Relaxed structures: Ta2WAl

Films of Ta2WAl with (110) faces were cut to different thicknesses. Each has the bulk's composition, and bare surfaces. The in-plane lattice was held at the bulk's, and all atoms relaxed.

The (110) surface of Ta2WAl (P4/mmm), 4.7 Å film, relaxed in r2SCAN:
8
Lattice="6.0371 0 0 0 4.7152 0 0 0 15.3425" pbc="T T F"
Al 3.019 0 6.049
W 0 0 6.47
Ta 1.525 2.358 6.761
Ta 4.512 2.358 6.761
Ta 1.525 0 8.582
Ta 4.512 0 8.582
W 0 2.358 8.872
Al 3.019 2.358 9.294

The (110) surface of Ta2WAl (P4/mmm), 4.7 Å film, relaxed in PBEsol:
8
Lattice="6.0278 0 0 0 4.6843 0 0 0 15.3425" pbc="T T F"
Al 3.014 0 6.05
W 0 0 6.476
Ta 1.523 2.342 6.772
Ta 4.504 2.342 6.772
Ta 1.523 0 8.571
Ta 4.504 0 8.571
W 0 2.342 8.866
Al 3.014 2.342 9.292

The (110) surface of Ta2WAl (P4/mmm), 4.7 Å film, relaxed in r2SCAN+SOC:
8
Lattice="6.0384 0 0 0 4.7129 0 0 0 15.3425" pbc="T T F"
Al 3.019 0 6.057
W 0 0 6.471
Ta 1.526 2.356 6.755
Ta 4.512 2.356 6.755
Ta 1.526 0 8.588
Ta 4.512 0 8.588
W 0 2.356 8.871
Al 3.019 2.356 9.286

The (110) surface of Ta2WAl (P4/mmm), 7.0 Å film, relaxed in r2SCAN:
12
Lattice="6.0371 0 0 0 4.7152 0 0 0 17.685" pbc="T T F"
Al 3.019 0 6.203
W 0 0 6.583
Ta 1.452 2.358 6.587
Ta 4.585 2.358 6.587
Ta 1.52 0 8.843
Ta 4.517 0 8.843
W 0 2.358 8.843
Al 3.019 2.358 8.843
W 0 0 11.102
Ta 1.452 2.358 11.098
Ta 4.585 2.358 11.098
Al 3.019 0 11.482

The (110) surface of Ta2WAl (P4/mmm), 7.0 Å film, relaxed in PBEsol:
12
Lattice="6.0278 0 0 0 4.6843 0 0 0 17.685" pbc="T T F"
Al 3.014 0 6.206
W 0 0 6.596
Ta 1.447 2.342 6.605
Ta 4.581 2.342 6.605
Ta 1.517 0 8.843
Ta 4.511 0 8.843
W 0 2.342 8.843
Al 3.014 2.342 8.843
W 0 0 11.089
Ta 1.447 2.342 11.08
Ta 4.581 2.342 11.08
Al 3.014 0 11.479

The (110) surface of Ta2WAl (P4/mmm), 7.0 Å film, relaxed in r2SCAN+SOC:
12
Lattice="6.0384 0 0 0 4.7129 0 0 0 17.685" pbc="T T F"
Al 3.019 0 6.214
W 0 0 6.587
Ta 1.456 2.356 6.584
Ta 4.582 2.356 6.584
Ta 1.523 0 8.843
Ta 4.516 0 8.843
W 0 2.356 8.843
Al 3.019 2.356 8.843
W 0 0 11.098
Ta 1.456 2.356 11.101
Ta 4.582 2.356 11.101
Al 3.019 0 11.471

The (110) surface of Ta2WAl (P4/mmm), 9.4 Å film, relaxed in r2SCAN:
16
Lattice="6.0371 0 0 0 4.7152 0 0 0 20.0275" pbc="T T F"
Al 3.019 0 6.095
W 0 0 6.521
Ta 1.496 2.358 6.674
Ta 4.541 2.358 6.674
Ta 1.499 0 8.717
Ta 4.538 0 8.717
W 0 2.358 8.893
Al 3.019 2.358 9
Al 3.019 0 11.027
W 0 0 11.135
Ta 1.499 2.358 11.311
Ta 4.538 2.358 11.311
Ta 1.496 0 13.354
Ta 4.541 0 13.354
W 0 2.358 13.507
Al 3.019 2.358 13.932

The (110) surface of Ta2WAl (P4/mmm), 9.4 Å film, relaxed in PBEsol:
16
Lattice="6.0278 0 0 0 4.6843 0 0 0 20.0275" pbc="T T F"
Al 3.014 0 6.111
W 0 0 6.546
Ta 1.488 2.342 6.697
Ta 4.54 2.342 6.697
Ta 1.497 0 8.725
Ta 4.53 0 8.725
W 0 2.342 8.906
Al 3.014 2.342 9.002
Al 3.014 0 11.026
W 0 0 11.121
Ta 1.497 2.342 11.302
Ta 4.53 2.342 11.302
Ta 1.488 0 13.33
Ta 4.54 0 13.33
W 0 2.342 13.481
Al 3.014 2.342 13.916

The (110) surface of Ta2WAl (P4/mmm), 9.4 Å film, relaxed in r2SCAN+SOC:
16
Lattice="6.0384 0 0 0 4.7129 0 0 0 20.0275" pbc="T T F"
Al 3.019 0 6.104
W 0 0 6.518
Ta 1.499 2.356 6.67
Ta 4.54 2.356 6.67
Ta 1.499 0 8.719
Ta 4.539 0 8.719
W 0 2.356 8.894
Al 3.019 2.356 8.996
Al 3.019 0 11.032
W 0 0 11.134
Ta 1.499 2.356 11.309
Ta 4.539 2.356 11.309
Ta 1.499 0 13.357
Ta 4.54 0 13.357
W 0 2.356 13.509
Al 3.019 2.356 13.924
